Relaxed structures from a DFT study of Sb on As's site in BAs (F-43m)

They can include metastable forms and reference structures, such as a clean host or a free molecule. Learned potentials proposed many of the starting structures, and made any amorphous part.

A periodic cell (As26B27Sb), relaxed in r2SCAN:
54
Lattice="-7.1767 0 7.1767 0 7.1767 7.1767 -7.1767 7.1767 0" pbc="T T T"
B -2.389 2.392 0.004
B -4.783 4.787 0.004
B -2.389 0.004 2.393
B -4.781 2.395 2.395
B -7.17 4.785 2.393
B -0.068 2.466 2.464
B -4.711 7.106 2.463
As -3.585 3.59 3.584
As -5.971 5.967 3.6
As -8.386 8.382 3.6
B -4.783 0.004 4.786
B -7.171 2.392 4.785
B -9.566 4.786 4.787
B -4.784 4.785 4.787
B -7.172 7.18 4.786
B -9.566 9.569 4.788
B -4.784 9.568 4.786
As -5.976 3.603 5.963
As -8.37 5.982 5.976
As -3.586 5.983 5.976
As -10.749 8.378 5.963
As -5.977 8.374 5.978
As -8.369 10.766 5.977
B -4.717 2.461 7.11
B -0.063 7.11 7.109
B -7.172 4.786 7.182
B -9.567 7.18 7.181
B -4.781 7.178 7.179
B -7.174 9.57 7.179
B -9.566 11.963 7.18
As -8.384 3.604 8.373
As -10.748 5.968 8.374
As -5.978 5.984 8.369
Sb -13.156 8.373 8.374
As -8.369 8.374 8.368
As -3.587 8.375 8.369
As -10.747 10.782 8.363
As -5.977 10.764 8.367
As -8.385 13.142 8.364
B -9.566 4.786 9.569
B -4.785 4.786 9.569
B -7.175 7.179 9.571
B -9.567 9.567 9.569
As -8.37 5.982 10.76
As -10.747 8.366 10.777
As -5.977 8.374 10.758
As -13.161 10.783 10.777
As -8.371 10.767 10.761
As -10.762 13.159 10.76
B -9.565 7.18 11.964
B -14.35 11.962 11.964
As -8.382 8.371 13.139
As -13.157 13.145 13.138
As -10.763 10.767 13.153

A periodic cell (As63B64Sb), relaxed in r2SCAN:
128
Lattice="-9.5689 0 9.5689 0 9.5689 9.5689 -9.5689 9.5689 0" pbc="T T T"
B -2.395 2.391 0.003
B -4.785 4.784 -0.001
B -7.178 7.174 0.004
B -2.395 0.003 2.391
B -4.788 2.393 2.394
B -2.404 4.796 2.393
B -9.565 7.175 2.391
B -4.773 7.165 2.391
B -0.076 2.469 2.469
B -7.104 9.495 2.465
As -3.592 3.589 3.59
As -5.98 5.977 3.588
As -8.367 8.354 3.61
As -10.784 10.77 3.609
B -4.785 -0.001 4.784
B -7.176 2.393 4.783
B -2.403 2.392 4.796
B -4.785 4.785 4.785
B -0.002 4.798 4.797
B -11.962 7.177 4.784
B -7.178 7.165 4.796
B -2.391 7.178 4.787
B -9.567 9.571 4.788
B -4.771 9.566 4.797
B -7.178 11.959 4.785
As -5.98 3.589 5.978
As -8.373 5.979 5.981
As -3.587 5.98 5.981
As -10.765 8.372 5.98
As -5.981 8.371 5.985
As -13.158 10.765 5.98
As -8.371 10.765 5.983
As -10.765 13.156 5.986
B -7.179 0.003 7.174
B -4.775 2.391 7.167
B -11.962 4.785 7.176
B -7.178 4.795 7.167
B -14.354 7.176 7.176
B -9.569 7.176 7.177
B -4.783 7.178 7.178
B -11.961 9.569 7.176
B -7.177 9.569 7.179
B -2.401 9.571 7.168
B -9.568 11.96 7.179
B -4.785 11.962 7.176
B -11.96 14.354 7.179
B -7.175 14.353 7.176
B -9.566 16.736 7.168
As -8.369 3.608 8.355
As -10.764 5.979 8.372
As -5.981 5.984 8.372
As -13.158 8.372 8.372
As -8.373 8.372 8.373
As -3.591 8.374 8.375
As -15.53 10.77 8.355
As -10.765 10.764 8.372
As -5.981 10.766 8.372
As -13.153 13.155 8.372
As -8.37 13.156 8.372
As -10.763 15.546 8.375
B -7.105 2.465 9.497
B -0.071 9.496 9.497
B -9.567 4.788 9.572
B -4.774 4.795 9.568
B -11.961 7.177 9.568
B -7.177 7.179 9.569
B -2.401 7.168 9.571
B -14.35 9.571 9.571
B -9.568 9.57 9.569
B -4.788 9.57 9.57
B -11.958 11.96 9.569
B -7.177 11.961 9.57
B -9.567 14.35 9.57
As -10.785 3.609 10.771
As -13.157 5.98 10.764
As -8.373 5.985 10.765
As -15.529 8.354 10.77
As -10.765 8.373 10.763
As -5.98 8.372 10.766
Sb -17.945 10.765 10.767
As -13.153 10.764 10.765
As -8.373 10.765 10.765
As -3.593 10.766 10.766
As -15.53 13.177 10.759
As -10.765 13.157 10.766
As -5.98 13.157 10.764
As -13.157 15.55 10.763
As -8.372 15.544 10.766
As -10.782 17.924 10.761
B -7.18 4.786 11.959
B -9.569 7.18 11.961
B -4.785 7.176 11.961
B -11.958 9.569 11.961
B -7.176 9.57 11.961
B -14.354 11.957 11.958
B -9.569 11.962 11.961
B -11.962 14.353 11.961
B -7.176 14.35 11.962
As -10.766 5.985 13.157
As -13.152 8.37 13.156
As -8.371 8.373 13.157
As -15.529 10.755 13.179
As -10.765 10.766 13.157
As -5.981 10.764 13.158
As -17.948 13.179 13.18
As -13.16 13.155 13.155
As -8.373 13.157 13.158
As -15.551 15.547 13.156
As -10.765 15.551 13.156
As -13.156 17.94 13.156
B -7.176 7.177 14.353
B -9.569 9.569 14.351
B -11.961 11.962 14.353
B -14.354 14.353 14.352
B -9.571 14.353 14.353
As -10.763 8.373 15.549
As -8.373 10.765 15.546
As -15.55 13.156 15.547
As -13.158 15.548 15.548
As -13.156 10.765 15.551
As -10.766 13.157 15.551
As -17.941 15.55 15.55
As -15.55 17.942 15.551
B -9.567 11.959 16.744
As -10.783 10.76 17.926
As -13.156 13.156 17.941
As -15.55 15.551 17.942
As -17.945 17.923 17.925

A periodic cell (As26B27Sb), relaxed in HSE06:
54
Lattice="-7.1767 0 7.1767 0 7.1767 7.1767 -7.1767 7.1767 0" pbc="T T T"
B -2.389 2.392 0.004
B -4.783 4.787 0.004
B -2.389 0.004 2.393
B -4.781 2.395 2.395
B -7.17 4.785 2.393
B -0.068 2.466 2.464
B -4.711 7.106 2.463
As -3.585 3.59 3.584
As -5.971 5.967 3.6
As -8.386 8.382 3.6
B -4.783 0.004 4.786
B -7.171 2.392 4.785
B -9.566 4.786 4.787
B -4.784 4.785 4.787
B -7.172 7.18 4.786
B -9.566 9.569 4.788
B -4.784 9.568 4.786
As -5.976 3.603 5.963
As -8.37 5.982 5.976
As -3.586 5.983 5.976
As -10.749 8.378 5.963
As -5.977 8.374 5.978
As -8.369 10.766 5.977
B -4.717 2.461 7.11
B -0.063 7.11 7.109
B -7.172 4.786 7.182
B -9.567 7.18 7.181
B -4.781 7.178 7.179
B -7.174 9.57 7.179
B -9.566 11.963 7.18
As -8.384 3.604 8.373
As -10.748 5.968 8.374
As -5.978 5.984 8.369
Sb -13.156 8.373 8.374
As -8.369 8.374 8.368
As -3.587 8.375 8.369
As -10.747 10.782 8.363
As -5.977 10.764 8.367
As -8.385 13.142 8.364
B -9.566 4.786 9.569
B -4.785 4.786 9.569
B -7.175 7.179 9.571
B -9.567 9.567 9.569
As -8.37 5.982 10.76
As -10.747 8.366 10.777
As -5.977 8.374 10.758
As -13.161 10.783 10.777
As -8.371 10.767 10.761
As -10.762 13.159 10.76
B -9.565 7.18 11.964
B -14.35 11.962 11.964
As -8.382 8.371 13.139
As -13.157 13.145 13.138
As -10.763 10.767 13.153

A periodic cell (As26B27Sb), relaxed in DD-RSH-CAM:
54
Lattice="-7.1767 0 7.1767 0 7.1767 7.1767 -7.1767 7.1767 0" pbc="T T T"
B -2.389 2.392 0.004
B -4.783 4.787 0.004
B -2.389 0.004 2.393
B -4.781 2.395 2.395
B -7.17 4.785 2.393
B -0.068 2.466 2.464
B -4.711 7.106 2.463
As -3.585 3.59 3.584
As -5.971 5.967 3.6
As -8.386 8.382 3.6
B -4.783 0.004 4.786
B -7.171 2.392 4.785
B -9.566 4.786 4.787
B -4.784 4.785 4.787
B -7.172 7.18 4.786
B -9.566 9.569 4.788
B -4.784 9.568 4.786
As -5.976 3.603 5.963
As -8.37 5.982 5.976
As -3.586 5.983 5.976
As -10.749 8.378 5.963
As -5.977 8.374 5.978
As -8.369 10.766 5.977
B -4.717 2.461 7.11
B -0.063 7.11 7.109
B -7.172 4.786 7.182
B -9.567 7.18 7.181
B -4.781 7.178 7.179
B -7.174 9.57 7.179
B -9.566 11.963 7.18
As -8.384 3.604 8.373
As -10.748 5.968 8.374
As -5.978 5.984 8.369
Sb -13.156 8.373 8.374
As -8.369 8.374 8.368
As -3.587 8.375 8.369
As -10.747 10.782 8.363
As -5.977 10.764 8.367
As -8.385 13.142 8.364
B -9.566 4.786 9.569
B -4.785 4.786 9.569
B -7.175 7.179 9.571
B -9.567 9.567 9.569
As -8.37 5.982 10.76
As -10.747 8.366 10.777
As -5.977 8.374 10.758
As -13.161 10.783 10.777
As -8.371 10.767 10.761
As -10.762 13.159 10.76
B -9.565 7.18 11.964
B -14.35 11.962 11.964
As -8.382 8.371 13.139
As -13.157 13.145 13.138
As -10.763 10.767 13.153
